Relaxed structures: GeSi8C3

One point defect at a time was put into GeSi8C3: Ge-on-C antisite (site 1 of 3); C vacancy (site 2 of 3); Si vacancy (site 4 of 8). The perfect cell has 36 atoms. Its lattice was held, and the atoms relaxed.

A neutral Ge-on-C antisite (site 1 of 3) in GeSi8C3 (Cm), 36-atom cell, relaxed in PBE (VASP):
36
Lattice="4.8321 -5.1056 0.3987 -4.8321 -5.1056 -0.3987 -0.9492 0 -11.941" pbc="T T T"
Si -3.386 -7.041 -11.662
Si -3.386 -3.17 -11.662
Si 1.463 -5.106 -11.427
Si -1.335 -6.819 -10.839
Si -1.335 -3.392 -10.839
Si 3.583 -5.106 -10.647
Ge -0.318 -8.546 -9.751
Ge -0.255 -5.106 -9.782
Ge -0.318 -1.666 -9.751
Si 0.106 -5.106 -7.458
Si 0.089 -8.533 -7.434
Si 0.089 -1.678 -7.434
Si -2.596 -6.783 -6.824
Si -2.596 -3.429 -6.824
C -0.645 -6.82 -6.732
C -0.645 -3.391 -6.732
Si 2.234 -5.106 -6.411
C 4.181 -5.106 -6.263
C -5.205 -5.106 -5.471
Si -3.232 -5.106 -5.331
C -0.357 -6.825 -5.16
C -0.357 -3.386 -5.16
Si 1.588 -6.823 -4.998
Si 1.588 -3.388 -4.998
Si -1.008 -5.106 -4.416
Si -1.119 -8.484 -4.331
Si -1.119 -1.727 -4.331
Si -0.185 -5.106 -2.264
Si -0.886 -8.421 -2.002
Si -0.886 -1.791 -2.002
Si -4.466 -5.106 -1.774
Si 0.57 -6.859 -1.051
Ge -2.261 -5.106 -1.11
Si 0.57 -3.352 -1.051
C 2.375 -6.762 -0.507
C 2.375 -3.449 -0.507

A neutral C vacancy (site 2 of 3) in GeSi8C3 (Cm), 36-atom cell, relaxed in PBE (VASP):
35
Lattice="4.8321 -5.1056 0.3987 -4.8321 -5.1056 -0.3987 -0.9492 0 -11.941" pbc="T T T"
Si -3.313 -6.816 -11.88
Si -3.313 -3.395 -11.88
Si 1.545 -5.106 -11.446
Si -1.256 -6.831 -10.98
Si -1.256 -3.381 -10.98
Si 3.612 -5.106 -10.52
Ge -0.149 -8.474 -9.788
Ge -0.234 -5.106 -9.838
Ge -0.149 -1.738 -9.788
Si -0.005 -5.106 -7.469
Si -0.026 -8.538 -7.388
Si -0.026 -1.673 -7.388
C 3.966 -5.106 -6.816
C -0.768 -6.761 -6.677
C -0.768 -3.451 -6.677
Si -2.746 -6.686 -6.605
Si -2.746 -3.525 -6.605
Si 2.162 -5.106 -6.542
C -0.376 -6.717 -5.112
C -0.376 -3.494 -5.112
Si 1.616 -6.686 -4.936
Si -3.57 -5.106 -4.931
Si 1.616 -3.526 -4.936
Si -0.909 -8.43 -4.367
Si -0.909 -1.781 -4.367
Si -1.169 -5.106 -4.312
Si -0.709 -8.505 -2.033
Si -0.707 -5.106 -2.024
Si -0.709 -1.706 -2.033
Si -4.186 -5.106 -1.53
Si 0.662 -6.797 -1.14
Si 0.662 -3.414 -1.14
C -2.35 -5.106 -0.989
C 2.491 -6.797 -0.595
C 2.491 -3.415 -0.595

A neutral Si vacancy (site 4 of 8) in GeSi8C3 (Cm), 36-atom cell, relaxed in PBE (VASP):
35
Lattice="4.8321 -5.1056 0.3987 -4.8321 -5.1056 -0.3987 -0.9492 0 -11.941" pbc="T T T"
Si -3.409 -6.812 -11.916
Si -3.316 -3.4 -11.875
Si 1.254 -5.024 -11.512
Si -1.379 -6.381 -10.866
Si -1.199 -3.99 -10.907
Si 3.302 -5.096 -10.401
Ge -0.331 -8.32 -9.89
Ge -0.397 -1.929 -9.905
Ge 0.101 -5.103 -7.94
Si 0.128 -1.713 -7.551
Si 0.135 -8.505 -7.538
Si -2.539 -6.838 -6.924
Si -2.538 -3.379 -6.911
C -0.612 -6.881 -6.751
C -0.613 -3.331 -6.741
Si 2.283 -5.102 -6.616
C 4.236 -5.108 -6.387
C -5.143 -5.108 -5.594
Si -3.195 -5.113 -5.479
C -0.326 -6.811 -5.189
C -0.328 -3.399 -5.177
Si 1.623 -6.754 -5.067
Si 1.623 -3.453 -5.062
Si -1.048 -8.506 -4.394
Si -1.068 -5.111 -4.422
Si -1.06 -1.699 -4.38
Si -0.792 -8.482 -2.051
Si -0.859 -5.117 -2.082
Si -0.822 -1.686 -2.024
Si -4.382 -5.085 -1.431
Si 0.522 -3.426 -1.17
Si 0.517 -6.778 -1.08
C -2.52 -5.095 -1.029
C 2.385 -3.356 -0.689
C 2.376 -6.8 -0.609
